Relaxed structures: InAl5P2Sb4

In InAl5P2Sb4, every Sb atom was replaced by As or Bi. Each began in the structure of InAl5P2Sb4, and the atoms and the lattice relaxed within its symmetry.

InAl5P2Sb4 (Cm), relaxed in PBEsol (VASP):
{"group": "Cm", "cell": {"a": 18.448, "b": 4.234, "c": 8.503, "beta": 103.6}, "sites": [["Al", "2a", 0.0045, 0, 0.4883], ["Al", "2a", 0.1571, 0.5, 0.8097], ["Al", "2a", 0.3358, 0, 0.6715], ["Al", "2a", 0.3468, 0, 0.1717], ["Al", "2a", 0.4918, 0.5, 0.0166], ["In", "2a", 0.1628, 0.5, 0.3434], ["P", "2a", 0.0763, 0.5, 0.5391], ["P", "2a", 0.4198, 0.5, 0.2168], ["Sb", "2a", 0.0763, 0.5, 0.0324], ["Sb", "2a", 0.2483, 0, 0.8763], ["Sb", "2a", 0.2591, 0, 0.3757], ["Sb", "2a", 0.4214, 0.5, 0.7084]]}

InAl5P2Sb4 (Cm), relaxed in r2SCAN-L (VASP):
{"group": "Cm", "cell": {"a": 18.511, "b": 4.23, "c": 8.5, "beta": 103.61}, "sites": [["Al", "2a", 0.0038, 0, 0.4891], ["Al", "2a", 0.1571, 0.5, 0.8108], ["Al", "2a", 0.3357, 0, 0.6707], ["Al", "2a", 0.3469, 0, 0.1704], ["Al", "2a", 0.4923, 0.5, 0.0164], ["In", "2a", 0.1629, 0.5, 0.3448], ["P", "2a", 0.0758, 0.5, 0.5409], ["P", "2a", 0.4204, 0.5, 0.2157], ["Sb", "2a", 0.0763, 0.5, 0.0324], ["Sb", "2a", 0.2482, 0, 0.8747], ["Sb", "2a", 0.26, 0, 0.375], ["Sb", "2a", 0.4208, 0.5, 0.709]]}

InAl5P2As4 (Cm), relaxed in PBEsol (VASP):
{"group": "Cm", "cell": {"a": 17.479, "b": 4.013, "c": 8.036, "beta": 103.38}, "sites": [["Al", "2a", 0.1637, 0.5, 0.8266], ["Al", "2a", 0.3345, 0, 0.6717], ["Al", "2a", 0.3399, 0, 0.1653], ["Al", "2a", 0.4967, 0.5, 0.0018], ["Al", "2a", 0.4996, 0.5, 0.4983], ["As", "2a", 0.0781, 0.5, 0.0289], ["As", "2a", 0.249, 0, 0.8758], ["As", "2a", 0.2601, 0, 0.3778], ["As", "2a", 0.4165, 0.5, 0.7091], ["In", "2a", 0.1653, 0.5, 0.3368], ["P", "2a", 0.0776, 0.5, 0.5481], ["P", "2a", 0.419, 0.5, 0.2097]]}

InAl5P2As4 (Cm), relaxed in r2SCAN-L (VASP):
{"group": "Cm", "cell": {"a": 17.494, "b": 4.006, "c": 8.028, "beta": 103.39}, "sites": [["Al", "2a", 0.1633, 0.5, 0.8269], ["Al", "2a", 0.3345, 0, 0.6716], ["Al", "2a", 0.34, 0, 0.1641], ["Al", "2a", 0.4968, 0.5, 0.0018], ["Al", "2a", 0.4992, 0.5, 0.4984], ["As", "2a", 0.0779, 0.5, 0.0286], ["As", "2a", 0.2488, 0, 0.875], ["As", "2a", 0.2613, 0, 0.3778], ["As", "2a", 0.4164, 0.5, 0.7097], ["In", "2a", 0.1655, 0.5, 0.3377], ["P", "2a", 0.0771, 0.5, 0.5492], ["P", "2a", 0.4192, 0.5, 0.2091]]}

InAl5P2Bi4 (Cm), relaxed in PBEsol (VASP):
{"group": "Cm", "cell": {"a": 18.791, "b": 4.312, "c": 8.684, "beta": 103.72}, "sites": [["Al", "2a", 0.0057, 0, 0.4853], ["Al", "2a", 0.1548, 0.5, 0.8017], ["Al", "2a", 0.3363, 0, 0.6726], ["Al", "2a", 0.3497, 0, 0.175], ["Al", "2a", 0.4903, 0.5, 0.0222], ["Bi", "2a", 0.0755, 0.5, 0.0308], ["Bi", "2a", 0.2479, 0, 0.8774], ["Bi", "2a", 0.2595, 0, 0.3756], ["Bi", "2a", 0.4232, 0.5, 0.7092], ["In", "2a", 0.1614, 0.5, 0.345], ["P", "2a", 0.0753, 0.5, 0.5356], ["P", "2a", 0.4205, 0.5, 0.2197]]}

InAl5P2As4 (Cm), held on the lattice of InAl5P2Sb4, relaxed in r2SCAN (VASP):
{"group": "Cm", "cell": {"a": 18.526, "b": 4.241, "c": 8.519, "beta": 103.58}, "sites": [["Al", "2a", 0.1631, 0.5, 0.8268], ["Al", "2a", 0.3346, 0, 0.67], ["Al", "2a", 0.3394, 0, 0.1674], ["Al", "2a", 0.4966, 0.5, 0.0008], ["Al", "2a", 0.4998, 0.5, 0.4996], ["As", "2a", 0.0778, 0.5, 0.0295], ["As", "2a", 0.2492, 0, 0.8741], ["As", "2a", 0.2597, 0, 0.3788], ["As", "2a", 0.4162, 0.5, 0.7095], ["In", "2a", 0.166, 0.5, 0.3361], ["P", "2a", 0.0783, 0.5, 0.5483], ["P", "2a", 0.4194, 0.5, 0.2091]]}

InAl5P2As4 (Cm), held on the lattice of InAl5P2Sb4, relaxed in PBEsol (VASP):
{"group": "Cm", "cell": {"a": 18.448, "b": 4.234, "c": 8.503, "beta": 103.6}, "sites": [["Al", "2a", 0.1631, 0.5, 0.8265], ["Al", "2a", 0.3346, 0, 0.6702], ["Al", "2a", 0.3395, 0, 0.1674], ["Al", "2a", 0.4965, 0.5, 0.0013], ["Al", "2a", 0.4999, 0.5, 0.499], ["As", "2a", 0.0779, 0.5, 0.03], ["As", "2a", 0.2492, 0, 0.8744], ["As", "2a", 0.2593, 0, 0.3786], ["As", "2a", 0.4164, 0.5, 0.7093], ["In", "2a", 0.1658, 0.5, 0.3362], ["P", "2a", 0.0784, 0.5, 0.5476], ["P", "2a", 0.4193, 0.5, 0.2094]]}

InAl5P2As4 (Cm), held on the lattice of InAl5P2Sb4, relaxed in r2SCAN-L (VASP):
{"group": "Cm", "cell": {"a": 18.51, "b": 4.23, "c": 8.499, "beta": 103.61}, "sites": [["Al", "2a", 0.1629, 0.5, 0.8266], ["Al", "2a", 0.3346, 0, 0.6704], ["Al", "2a", 0.3398, 0, 0.1672], ["Al", "2a", 0.4965, 0.5, 0.0003], ["Al", "2a", 0.4997, 0.5, 0.4994], ["As", "2a", 0.0776, 0.5, 0.0289], ["As", "2a", 0.2491, 0, 0.8741], ["As", "2a", 0.2603, 0, 0.379], ["As", "2a", 0.4162, 0.5, 0.7095], ["In", "2a", 0.1658, 0.5, 0.3368], ["P", "2a", 0.0779, 0.5, 0.5489], ["P", "2a", 0.4196, 0.5, 0.2089]]}
